Crystal record: Ba3SrAu2O (P1)

Ba3SrAu2O was modelled from Ba4Au2O (I4/mmm) by replacing 25% of the Ba by Sr in an ordered pattern, then rearranging the Sr and Ba atoms into a pattern of space group P1.

We optimised the atoms and lattice with plane-wave PBEsol in VASP. For comparison we relaxed it with the machine-learned potential MACE-MPA-0.

Computing times, on virtual CPUs of a shared Intel Xeon server
Method | k-points | One run
PBEsol (VASP) | 4×5×5 | 7.2 min on 16 CPUs
r2SCAN (VASP) | 4×5×5 | 10 min on 16 CPUs
MACE-MPA-0 | n/a | under 1 s on 1 CPU
One run is the wall time to compute the 14-atom cell from scratch, at fixed geometry with those k-points, plus any analysis of its bands, orbitals and charges, which differs between methods.

The density of states is a broadened average over interpolated bands, and can be 20% or more from the value at the Fermi level itself.

The crystal is triclinic (P1). Its primitive cell in POSCAR format:
Ba3SrAu2O
1.0
-5.1799 5.0673 0.0146
-5.0885 -4.9733 0.0044
-2.56 -2.4774 8.4885
O Sr Ba Au
2 2 6 4
Direct
0.9982 0.982 0.051
0.5018 0.4706 0.0431
0.7495 0.2379 0.0204
0.0333 0.8406 0.3384
0.2494 0.759 0.9829
0.2485 0.2616 0.9783
0.7516 0.7415 0.0154
0.4658 0.3201 0.3462
0.5408 0.6827 0.6245
0.9615 0.1956 0.622
0.9847 0.6349 0.729
0.5223 0.1329 0.7388
0.4826 0.8732 0.2556
0.01 0.3677 0.2543

At 0 K, MACE-MPA-0 finds no imaginary vibration in a supercell of 56 atoms. In PBEsol another ordering, of space group Cmme, lies 11 meV/atom lower.

Formation energy (eV/atom): PBEsol gives −1.134, MACE-MPA-0 gives −1.148
Volume per atom (Å³): PBEsol gives 31.25, MACE-MPA-0 gives 33.69
Bulk modulus (GPa): MACE-MPA-0 gives 28
Density of states within 0.4 eV of E_F (states/eV per atom): PBEsol gives 0.70

It has no band gap in PBEsol, and the states at the Fermi level are mainly Au p and Ba d.